Relaxed structures: Hf5Si3

In Hf5Si3, one Hf atom in 20 (8-fold site) was replaced by Ru, Lu or Au. All runs used one cell of 32 atoms, in which the atoms and the lattice relaxed.

Ru substituting for Hf (8-fold site) in Hf5Si3 (P63/mcm), 1 in 20, relaxed in r2SCAN:
{"group": "P312", "cell": {"a": 7.82, "c": 10.88}, "sites": [["Hf", "1d", "1/3", "2/3", 0.5], ["Hf", "1e", "2/3", "1/3", 0], ["Hf", "1f", "2/3", "1/3", 0.5], ["Hf", "2h", "1/3", "2/3", 0.2437], ["Hf", "2i", "2/3", "1/3", 0.2488], ["Hf", "6l", 0.0001, 0.2532, 0.6267], ["Hf", "6l", 0.2511, 0.0025, 0.1243], ["Ru", "1c", "1/3", "2/3", 0], ["Si", "6l", 0.0016, 0.3912, 0.3737], ["Si", "6l", 0.0043, 0.3966, 0.8839]]}

Ru substituting for Hf (8-fold site) in Hf5Si3 (P63/mcm), 1 in 20, relaxed in PBEsol:
{"group": "P312", "cell": {"a": 7.777, "c": 10.802}, "sites": [["Hf", "1d", "1/3", "2/3", 0.5], ["Hf", "1e", "2/3", "1/3", 0], ["Hf", "1f", "2/3", "1/3", 0.5], ["Hf", "2h", "1/3", "2/3", 0.2441], ["Hf", "2i", "2/3", "1/3", 0.2488], ["Hf", "6l", 0.0002, 0.2523, 0.6267], ["Hf", "6l", 0.2501, 0.0024, 0.1245], ["Ru", "1c", "1/3", "2/3", 0], ["Si", "6l", 0.0014, 0.392, 0.3736], ["Si", "6l", 0.0045, 0.3975, 0.8838]]}

Ru substituting for Hf (8-fold site) in Hf5Si3 (P63/mcm), 1 in 20, relaxed in HSE06:
{"group": "P312", "cell": {"a": 7.827, "c": 10.905}, "sites": [["Hf", "1d", "1/3", "2/3", 0.5], ["Hf", "1e", "2/3", "1/3", 0], ["Hf", "1f", "2/3", "1/3", 0.5], ["Hf", "2h", "1/3", "2/3", 0.243], ["Hf", "2i", "2/3", "1/3", 0.2487], ["Hf", "6l", 0.2516, 0.0029, 0.1242], ["Hf", "6l", 0.2535, 0.0001, 0.6267], ["Ru", "1c", "1/3", "2/3", 0], ["Si", "6l", 0.0019, 0.3915, 0.3736], ["Si", "6l", 0.0046, 0.3968, 0.8841]]}

Lu substituting for Hf (8-fold site) in Hf5Si3 (P63/mcm), 1 in 20, relaxed in r2SCAN:
{"group": "P312", "cell": {"a": 7.874, "c": 11.002}, "sites": [["Hf", "1d", "1/3", "2/3", 0.5], ["Hf", "1e", "2/3", "1/3", 0], ["Hf", "1f", "2/3", "1/3", 0.5], ["Hf", "2h", "1/3", "2/3", 0.2519], ["Hf", "2i", "2/3", "1/3", 0.2509], ["Hf", "6l", 0.252, 0.0002, 0.1269], ["Hf", "6l", 0.253, 0.0003, 0.6237], ["Lu", "1c", "1/3", "2/3", 0], ["Si", "6l", 0.3903, 0, 0.3758], ["Si", "6l", 0.3905, 0.0022, 0.8724]]}

Lu substituting for Hf (8-fold site) in Hf5Si3 (P63/mcm), 1 in 20, relaxed in PBEsol:
{"group": "P312", "cell": {"a": 7.83, "c": 10.917}, "sites": [["Hf", "1d", "1/3", "2/3", 0.5], ["Hf", "1e", "2/3", "1/3", 0], ["Hf", "1f", "2/3", "1/3", 0.5], ["Hf", "2h", "1/3", "2/3", 0.2515], ["Hf", "2i", "2/3", "1/3", 0.2509], ["Hf", "6l", 0.2511, 0.0002, 0.1265], ["Hf", "6l", 0.252, 0.0003, 0.6239], ["Lu", "1c", "1/3", "2/3", 0], ["Si", "6l", 0, 0.3912, 0.3757], ["Si", "6l", 0.3914, 0.0022, 0.8726]]}

Lu substituting for Hf (8-fold site) in Hf5Si3 (P63/mcm), 1 in 20, relaxed in HSE06:
{"group": "P312", "cell": {"a": 7.885, "c": 11.035}, "sites": [["Hf", "1d", "1/3", "2/3", 0.5], ["Hf", "1e", "2/3", "1/3", 0], ["Hf", "1f", "2/3", "1/3", 0.5], ["Hf", "2h", "1/3", "2/3", 0.2522], ["Hf", "2i", "2/3", "1/3", 0.251], ["Hf", "6l", 0.2523, 0.0003, 0.127], ["Hf", "6l", 0.2533, 0.0003, 0.6234], ["Lu", "1c", "1/3", "2/3", 0], ["Si", "6l", 0.3904, 0.0001, 0.3759], ["Si", "6l", 0.3908, 0.0025, 0.8721]]}

Au substituting for Hf (8-fold site) in Hf5Si3 (P63/mcm), 1 in 20, relaxed in r2SCAN:
{"group": "P312", "cell": {"a": 7.849, "c": 10.959}, "sites": [["Au", "1c", "1/3", "2/3", 0], ["Hf", "1d", "1/3", "2/3", 0.5], ["Hf", "1e", "2/3", "1/3", 0], ["Hf", "1f", "2/3", "1/3", 0.5], ["Hf", "2h", "1/3", "2/3", 0.248], ["Hf", "2i", "2/3", "1/3", 0.2513], ["Hf", "6l", 0.0012, 0.2549, 0.1235], ["Hf", "6l", 0.2512, 0, 0.6264], ["Si", "6l", 0.0016, 0.3918, 0.3753], ["Si", "6l", 0.3922, 0.0058, 0.8737]]}

Au substituting for Hf (8-fold site) in Hf5Si3 (P63/mcm), 1 in 20, relaxed in PBEsol:
{"group": "P312", "cell": {"a": 7.804, "c": 10.877}, "sites": [["Au", "1c", "1/3", "2/3", 0], ["Hf", "1d", "1/3", "2/3", 0.5], ["Hf", "1e", "2/3", "1/3", 0], ["Hf", "1f", "2/3", "1/3", 0.5], ["Hf", "2h", "1/3", "2/3", 0.2483], ["Hf", "2i", "2/3", "1/3", 0.2513], ["Hf", "6l", 0.0002, 0.2505, 0.6266], ["Hf", "6l", 0.0012, 0.2537, 0.1236], ["Si", "6l", 0.0015, 0.3925, 0.3752], ["Si", "6l", 0.393, 0.0054, 0.8742]]}

Au substituting for Hf (8-fold site) in Hf5Si3 (P63/mcm), 1 in 20, relaxed in r2SCAN+SOC:
{"group": "P312", "cell": {"a": 7.84, "c": 10.951}, "sites": [["Au", "1c", "1/3", "2/3", 0], ["Hf", "1d", "1/3", "2/3", 0.5], ["Hf", "1e", "2/3", "1/3", 0], ["Hf", "1f", "2/3", "1/3", 0.5], ["Hf", "2h", "1/3", "2/3", 0.2478], ["Hf", "2i", "2/3", "1/3", 0.2513], ["Hf", "6l", 0, 0.2512, 0.6264], ["Hf", "6l", 0.0013, 0.2548, 0.1234], ["Si", "6l", 0.0016, 0.3918, 0.3753], ["Si", "6l", 0.3922, 0.0058, 0.8738]]}

Au substituting for Hf (8-fold site) in Hf5Si3 (P63/mcm), 1 in 20, relaxed in HSE06:
{"group": "P312", "cell": {"a": 7.858, "c": 10.986}, "sites": [["Au", "1c", "1/3", "2/3", 0], ["Hf", "1d", "1/3", "2/3", 0.5], ["Hf", "1e", "2/3", "1/3", 0], ["Hf", "1f", "2/3", "1/3", 0.5], ["Hf", "2h", "1/3", "2/3", 0.2479], ["Hf", "2i", "2/3", "1/3", 0.2514], ["Hf", "6l", 0.001, 0.255, 0.1233], ["Hf", "6l", 0.2513, 0.0002, 0.6265], ["Si", "6l", 0.0018, 0.3919, 0.3754], ["Si", "6l", 0.3925, 0.0058, 0.8737]]}

Au substituting for Hf (8-fold site) in Hf5Si3 (P63/mcm), 1 in 20, relaxed in HISS:
{"group": "P312", "cell": {"a": 7.836, "c": 10.964}, "sites": [["Au", "1c", "1/3", "2/3", 0], ["Hf", "1d", "1/3", "2/3", 0.5], ["Hf", "1e", "2/3", "1/3", 0], ["Hf", "1f", "2/3", "1/3", 0.5], ["Hf", "2h", "1/3", "2/3", 0.2478], ["Hf", "2i", "2/3", "1/3", 0.2512], ["Hf", "6l", 0.0007, 0.2546, 0.1234], ["Hf", "6l", 0.2514, 0.0002, 0.6264], ["Si", "6l", 0.0018, 0.3921, 0.3754], ["Si", "6l", 0.3927, 0.0057, 0.8737]]}
